Relaxed structures: ScRhPtAu

In ScRhPtAu, every Pt atom was replaced by Cu, Zn or Ag. Each began in the structure of ScRhPtAu, and the atoms and the lattice relaxed within its symmetry.

ScRhPtAu (Pmmm), relaxed in PBEsol:
{"group": "Pmmm", "cell": {"a": 3.872, "b": 3.997, "c": 4.036}, "sites": [["Au", "1g", 0, 0.5, 0.5], ["Pt", "1d", 0.5, 0, 0.5], ["Rh", "1f", 0.5, 0.5, 0], ["Sc", "1a", 0, 0, 0]]}

ScRhPtAu (Pmmm), relaxed in r2SCAN+SOC:
{"group": "Pmmm", "cell": {"a": 3.891, "b": 4.018, "c": 4.068}, "sites": [["Au", "1g", 0, 0.5, 0.5], ["Pt", "1d", 0.5, 0, 0.5], ["Rh", "1f", 0.5, 0.5, 0], ["Sc", "1a", 0, 0, 0]]}

ScRhCuAu (Pmmm), relaxed in PBEsol:
{"group": "Pmmm", "cell": {"a": 3.728, "b": 3.835, "c": 4.17}, "sites": [["Au", "1d", 0.5, 0, 0.5], ["Cu", "1g", 0, 0.5, 0.5], ["Rh", "1f", 0.5, 0.5, 0], ["Sc", "1a", 0, 0, 0]]}

ScRhCuAu (Pmmm), relaxed in r2SCAN+SOC:
{"group": "Pmmm", "cell": {"a": 3.74, "b": 3.859, "c": 4.207}, "sites": [["Au", "1d", 0.5, 0, 0.5], ["Cu", "1g", 0, 0.5, 0.5], ["Rh", "1f", 0.5, 0.5, 0], ["Sc", "1a", 0, 0, 0]]}

ScRhZnAu (Pmmm), relaxed in PBEsol:
{"group": "Pmmm", "cell": {"a": 3.734, "b": 3.941, "c": 4.236}, "sites": [["Au", "1d", 0.5, 0, 0.5], ["Rh", "1f", 0.5, 0.5, 0], ["Sc", "1a", 0, 0, 0], ["Zn", "1g", 0, 0.5, 0.5]]}

ScRhZnAu (Pmmm), relaxed in r2SCAN+SOC:
{"group": "Pmmm", "cell": {"a": 3.733, "b": 3.974, "c": 4.278}, "sites": [["Au", "1d", 0.5, 0, 0.5], ["Rh", "1f", 0.5, 0.5, 0], ["Sc", "1a", 0, 0, 0], ["Zn", "1g", 0, 0.5, 0.5]]}

ScRhAgAu (Pmmm), relaxed in PBEsol:
{"group": "Pmmm", "cell": {"a": 3.858, "b": 3.948, "c": 4.236}, "sites": [["Ag", "1g", 0, 0.5, 0.5], ["Au", "1d", 0.5, 0, 0.5], ["Rh", "1f", 0.5, 0.5, 0], ["Sc", "1a", 0, 0, 0]]}

ScRhAgAu (Pmmm), relaxed in r2SCAN+SOC:
{"group": "Pmmm", "cell": {"a": 3.871, "b": 3.981, "c": 4.279}, "sites": [["Ag", "1g", 0, 0.5, 0.5], ["Au", "1d", 0.5, 0, 0.5], ["Rh", "1f", 0.5, 0.5, 0], ["Sc", "1a", 0, 0, 0]]}

ScRhCuAu (Pmmm), held on the lattice of ScRhPtAu, relaxed in r2SCAN:
{"group": "Pmmm", "cell": {"a": 3.894, "b": 4.032, "c": 4.068}, "sites": [["Au", "1g", 0, 0.5, 0.5], ["Cu", "1d", 0.5, 0, 0.5], ["Rh", "1f", 0.5, 0.5, 0], ["Sc", "1a", 0, 0, 0]]}

ScRhCuAu (Pmmm), held on the lattice of ScRhPtAu, relaxed in PBEsol:
{"group": "Pmmm", "cell": {"a": 3.872, "b": 3.997, "c": 4.036}, "sites": [["Au", "1g", 0, 0.5, 0.5], ["Cu", "1d", 0.5, 0, 0.5], ["Rh", "1f", 0.5, 0.5, 0], ["Sc", "1a", 0, 0, 0]]}

ScRhCuAu (Pmmm), held on the lattice of ScRhPtAu, relaxed in r2SCAN+SOC:
{"group": "Pmmm", "cell": {"a": 3.891, "b": 4.018, "c": 4.067}, "sites": [["Au", "1g", 0, 0.5, 0.5], ["Cu", "1d", 0.5, 0, 0.5], ["Rh", "1f", 0.5, 0.5, 0], ["Sc", "1a", 0, 0, 0]]}
